Relaxed structures: HfZrO4

In HfZrO4, a fraction x of the Hf atoms was replaced by Ti. Every composition used one cell of 12 atoms with 2 of these sites, and the atoms and the lattice relaxed.

HfTiZr2O8 (P-1), relaxed in PBE (Quantum ESPRESSO):
{"group": "P-1", "cell": {"a": 4.833, "b": 5.764, "c": 5.766, "alpha": 67.11, "beta": 89.96, "gamma": 89.97}, "sites": [["Hf", "1e", 0.5, 0.5, 0], ["O", "2i", 0.1876, 0.8598, 0.3314], ["O", "2i", 0.191, 0.3316, 0.8595], ["O", "2i", 0.2913, 0.8465, 0.8503], ["O", "2i", 0.3151, 0.3538, 0.3502], ["Ti", "1a", 0, 0, 0], ["Zr", "1f", 0.5, 0, 0.5], ["Zr", "1g", 0, 0.5, 0.5]]}

TiZrO4 (P21/c), unstable to distortion according to a learned potential, relaxed in PBE (Quantum ESPRESSO):
{"group": "P2_1/c", "cell": {"a": 5.663, "b": 4.788, "c": 5.677, "beta": 113.22}, "sites": [["O", "4e", 0.1388, 0.7036, 0.8312], ["O", "4e", 0.3357, 0.1801, 0.1359], ["Ti", "2a", 0, 0, 0], ["Zr", "2d", 0.5, 0, 0.5]]}
